Computed properties of MgIrP (P-62m)

The starting structure is a calculated one from the Open Quantum Materials Database.

How was it computed?
The geometry is from r2SCAN (VASP, 450 eV cutoff) under symmetry constraints. Single-point runs followed with the hybrid HSE06 (VASP). Values from PBEsol (VASP) and the machine-learned potential SevenNet-l3i5 follow a separate relaxation.

Computing times, on virtual CPUs of a shared Intel Xeon server
Method | k-points | One run
r2SCAN (VASP) | 6×6×9 | not given
r2SCAN (GPAW) | 6×6×9 | 2.4 min on 4 CPUs
PBEsol (VASP) | 6×6×9 | not given
SCAN (VASP) | 6×6×9 | not given
HSE06 (VASP) | 6×6×8 | not given
N12-SX (VASP) | 6×6×8 | not given
SevenNet-l3i5 | n/a | under 1 s on 1 CPU
One run is the wall time to compute the 9-atom cell from scratch, at fixed geometry with those k-points, plus any analysis of its bands, orbitals and charges, which differs between methods. HSE06 (VASP) takes its exact exchange from every second k-point along each axis. N12-SX (VASP) takes its exact exchange from every second k-point along each axis.

The formation energy's elemental references include orthorhombic P. HSE06 tends to make a metal's bands too wide and its moments too large, so a GGA is often nearer to measurement. The density of states is a broadened average over interpolated bands, and can be 20% or more from the value at the Fermi level itself.

What does the calculation predict?
Property | Method and value
Formation energy (eV/atom) | r2SCAN gives −0.707, PBEsol gives −0.645, SevenNet-l3i5 gives −0.657
Density of states within 0.4 eV of E_F (states/eV per atom) | r2SCAN gives 0.22, PBEsol gives 0.26, HSE06 gives 0.15

What is known of its stability?
At 0 K, PBEsol finds a vibration that is very soft or unstable.

Where are the atoms?
The crystal is hexagonal (P-62m). Its primitive cell in fractional coordinates:
a, b, c = 6.363, 6.363, 3.741 Å; α, β, γ = 90°, 90°, 120°
Mg 0.4158 0 0
Mg 0.5842 0.5842 0
Mg 0 0.4158 0
P 0 0 0
P 0.3333 0.6667 0.5
P 0.6667 0.3333 0.5
Ir 0.752 0 0.5
Ir 0.248 0.248 0.5
Ir 0 0.752 0.5